SnGeHgO2Cl2 (Cm)

SnGeHgO2Cl2 was modelled from Pb2HgO2Cl2 (C2/m) by replacing 50% of the Pb by Sn in an ordered pattern, then replacing Pb by Ge.

Method
We optimised the atoms and lattice with plane-wave PBEsol in our DFT code, keeping the symmetry. We then ran the hybrid HSE06 (our DFT code) and the hybrid DD-r2SCANH (our DFT code) on the result.

Computing times, on virtual CPUs of a shared AMD EPYC server
Method | k-points | One run
PBEsol (our DFT code) | 7×7×4 | 46 s on 1 CPU
HSE06 (our DFT code) | 4×4×2 | 51 s on 1 CPU
DD-r2SCANH (our DFT code) | 4×4×2 | 74 s on 1 CPU
One run is the wall time to compute the 7-atom cell from scratch, at fixed geometry with those k-points, plus any analysis of its bands, orbitals and charges, which differs between methods. One run of DD-r2SCANH (our DFT code) leaves out the run for its permittivity.

A machine-learned potential finds that this structure, once disturbed, distorts and gains at least 37 meV per atom. Relaxed with PBEsol (GPAW) in place of PBEsol (our DFT code), this cell has proportions that differ by 7%, so its geometry is uncertain. Spin-orbit coupling is left out of the properties listed below, though the crystal holds Hg. DD-r2SCANH is a dielectric-dependent global hybrid on r2SCAN, whose share of exact exchange is 1/ε∞. By the cell's electronic permittivity in r2SCAN, 1/ε∞ is 19.5%.

Structure
The crystal is monoclinic (Cm). Its primitive cell in JSON:
{"lattice_angstrom": [[5.9332, -1.8314, -0.3882], [5.9332, 1.8314, -0.3882], [-4.6424, 0.0, 6.7928]], "species": ["O", "O", "Cl", "Cl", "Hg", "Sn", "Ge"], "fractional": [[0.2011, 0.2011, 0.0608], [0.8062, 0.8062, 0.9497], [0.4437, 0.4437, 0.6874], [0.5567, 0.5567, 0.3238], [0.0108, 0.0108, 0.0231], [0.1541, 0.1541, 0.7532], [0.8274, 0.8274, 0.202]]}

Properties
Band gap (eV): PBEsol gives 1.74, HSE06 gives 2.80, DD-r2SCANH gives 3.36
Formation energy (eV/atom): PBEsol gives −0.924
Volume per atom (Å³): PBEsol gives 20.15
Harmonic-mean electron mass (m_e): PBEsol gives 0.530

In PBEsol the gap is indirect. r2SCAN in our DFT code has no result, as its relaxation didn't settle in 14 steps. mBEEF in the program VASP has no result, as its relaxation didn't settle in 14 steps.

Stability
At 0 K, PBEsol finds it unstable, with imaginary vibration at the zone centre (down to 88i cm⁻¹).